Relaxed structures: Ti4HgPbC2

In Ti4HgPbC2, one Pb atom in 4 was replaced by Ga, Ge or Bi. All runs used one cell of 32 atoms, in which the atoms and the lattice relaxed.

Ga substituting for Pb in Ti4HgPbC2 (P-6m2), 1 in 4, relaxed in PBEsol:
{"group": "P-6m2", "cell": {"a": 6.227, "c": 13.846}, "sites": [["C", "2i", "2/3", "1/3", 0.2485], ["C", "6n", 0.1666, 0.3331, 0.2505], ["Ga", "1a", 0, 0, 0], ["Hg", "1d", "1/3", "2/3", 0.5], ["Hg", "3k", 0.3339, 0.1669, 0.5], ["Pb", "3j", 0.0003, 0.5002, 0], ["Ti", "2g", 0, 0, 0.3306], ["Ti", "2h", "1/3", "2/3", 0.1712], ["Ti", "6n", 0.3285, 0.1642, 0.1695], ["Ti", "6n", 0.5007, 0.0014, 0.3297]]}

Ge substituting for Pb in Ti4HgPbC2 (P-6m2), 1 in 4, relaxed in PBEsol:
{"group": "P-6m2", "cell": {"a": 6.239, "c": 13.772}, "sites": [["C", "2i", "2/3", "1/3", 0.2481], ["C", "6n", 0.1664, 0.3327, 0.25], ["Ge", "1a", 0, 0, 0], ["Hg", "1d", "1/3", "2/3", 0.5], ["Hg", "3k", 0.3338, 0.1669, 0.5], ["Pb", "3j", 0.0014, 0.5007, 0], ["Ti", "2g", 0, 0, 0.3301], ["Ti", "2h", "1/3", "2/3", 0.1709], ["Ti", "6n", 0.329, 0.1645, 0.1683], ["Ti", "6n", 0.5008, 0.0017, 0.3293]]}

Bi substituting for Pb in Ti4HgPbC2 (P-6m2), 1 in 4, relaxed in PBEsol:
{"group": "P-6m2", "cell": {"a": 6.291, "c": 13.822}, "sites": [["Bi", "1a", 0, 0, 0], ["C", "2i", "2/3", "1/3", 0.2519], ["C", "6n", 0.1665, 0.333, 0.2517], ["Hg", "1d", "1/3", "2/3", 0.5], ["Hg", "3k", 0.3334, 0.1667, 0.5], ["Pb", "3j", 0.0007, 0.5003, 0], ["Ti", "2g", 0, 0, 0.3307], ["Ti", "2h", "1/3", "2/3", 0.1724], ["Ti", "6n", 0.0005, 0.5003, 0.3309], ["Ti", "6n", 0.3345, 0.1672, 0.1725]]}
